Relaxed structures: Sr2Ag6In

Films of Sr2Ag6In were cut with (10-10) or (11-20) faces. Each has the bulk's composition, and bare surfaces. Indices refer to the conventional cell of the ordered crystal (P-3m1). The in-plane lattice was held at the bulk's, and all atoms relaxed.

The (10-10) surface of Sr2Ag6In (P-3m1), 15.9 Å film, relaxed in r2SCAN (VASP):
27
Lattice="6.2157 0 0 0 6.2519 0 0 0 27.4279" pbc="T T F"
Sr 0 0.964 6.484
Ag 3.108 2.12 6.839
Ag 1.375 4.186 7.26
Ag 4.841 4.186 7.26
In 3.108 6.108 8.366
Ag 1.418 2.074 9.256
Ag 4.798 2.074 9.256
Sr 0 5.251 10.074
Ag 3.108 4.066 10.356
Ag 0 2.102 11.726
Sr 3.108 0.947 11.894
Ag 1.664 4.147 12.759
Ag 4.552 4.147 12.759
In 0 0 13.714
Ag 1.664 2.105 14.669
Ag 4.552 2.105 14.669
Sr 3.108 5.305 15.534
Ag 0 4.15 15.702
Ag 3.108 2.186 17.072
Sr 0 1.001 17.354
Ag 1.418 4.178 18.172
Ag 4.798 4.178 18.172
In 3.108 0.144 19.061
Ag 1.375 2.066 20.168
Ag 4.841 2.066 20.168
Ag 3.108 4.132 20.589
Sr 0 5.288 20.944

The (10-10) surface of Sr2Ag6In (P-3m1), 15.9 Å film, relaxed in PBEsol (VASP):
27
Lattice="6.125 0 0 0 6.1928 0 0 0 27.4279" pbc="T T F"
Sr 0 0.958 6.585
Ag 3.063 2.093 6.925
Ag 1.365 4.148 7.364
Ag 4.76 4.148 7.364
In 3.063 6.055 8.455
Ag 1.398 2.056 9.315
Ag 4.727 2.056 9.315
Sr 0 5.199 10.133
Ag 3.063 4.024 10.401
Ag 0 2.082 11.766
Sr 3.063 0.941 11.918
Ag 1.635 4.112 12.781
Ag 4.49 4.112 12.781
In 0 0 13.714
Ag 1.635 2.081 14.647
Ag 4.49 2.081 14.647
Sr 3.063 5.252 15.51
Ag 0 4.111 15.662
Ag 3.063 2.169 17.027
Sr 0 0.994 17.295
Ag 1.398 4.137 18.112
Ag 4.727 4.137 18.112
In 3.063 0.138 18.973
Ag 1.365 2.045 20.064
Ag 4.76 2.045 20.064
Ag 3.063 4.099 20.503
Sr 0 5.235 20.843

The (11-20) surface of Sr2Ag6In (P-3m1), 12.3 Å film, relaxed in r2SCAN (VASP):
36
Lattice="6.2519 0 0 0 10.7659 0 0 0 25.0061" pbc="T T F"
Ag 2.169 0.997 6.556
Ag 4.083 9.769 6.556
Sr 5.252 1.903 7.662
Sr 1 8.863 7.662
Ag 2.003 3.458 7.904
Ag 4.249 7.308 7.904
In 0 5.383 7.968
Ag 2.04 0.936 9.305
Ag 4.212 9.83 9.305
Ag 4.118 4.389 9.52
Ag 2.133 6.377 9.52
Ag 4.151 1.913 10.864
Ag 2.1 8.853 10.864
In 0 0 10.986
Sr 0.954 3.595 10.966
Sr 5.298 7.171 10.966
Ag 4.118 4.354 12.368
Ag 2.134 6.412 12.368
Ag 2.134 1.029 12.638
Ag 4.118 9.737 12.638
Sr 5.298 1.788 14.041
In 0 5.383 14.02
Sr 0.954 8.978 14.041
Ag 2.1 3.47 14.142
Ag 4.151 7.296 14.142
Ag 2.133 0.994 15.486
Ag 4.118 9.771 15.486
Ag 4.212 4.447 15.701
Ag 2.04 6.319 15.701
In 0 0 17.038
Ag 4.249 1.925 17.102
Ag 2.003 8.841 17.102
Sr 1 3.48 17.344
Sr 5.252 7.286 17.344
Ag 4.083 4.386 18.45
Ag 2.169 6.38 18.45

The (11-20) surface of Sr2Ag6In (P-3m1), 12.3 Å film, relaxed in PBEsol (VASP):
36
Lattice="6.1928 0 0 0 10.6089 0 0 0 25.0061" pbc="T T F"
Ag 2.16 0.993 6.631
Ag 4.033 9.616 6.631
Sr 5.196 1.864 7.738
Sr 0.997 8.745 7.738
Ag 1.987 3.411 7.975
In 0 5.304 8.015
Ag 4.206 7.197 7.975
Ag 2.018 0.911 9.354
Ag 4.175 9.698 9.354
Ag 4.081 4.329 9.56
Ag 2.112 6.279 9.56
Ag 4.114 1.877 10.884
Ag 2.079 8.732 10.884
In 0 0 11.02
Sr 0.947 3.54 10.985
Sr 5.245 7.068 10.985
Ag 4.079 4.294 12.374
Ag 2.114 6.315 12.374
Ag 2.114 1.01 12.632
Ag 4.079 9.599 12.632
Sr 5.245 1.764 14.021
In 0 5.304 13.986
Sr 0.947 8.845 14.021
Ag 2.079 3.427 14.122
Ag 4.114 7.182 14.122
Ag 2.112 0.975 15.446
Ag 4.081 9.634 15.446
Ag 4.175 4.394 15.652
Ag 2.018 6.215 15.652
In 0 0 16.991
Ag 4.206 1.893 17.031
Ag 1.987 8.716 17.031
Sr 0.997 3.44 17.268
Sr 5.196 7.168 17.268
Ag 4.033 4.312 18.375
Ag 2.16 6.297 18.375
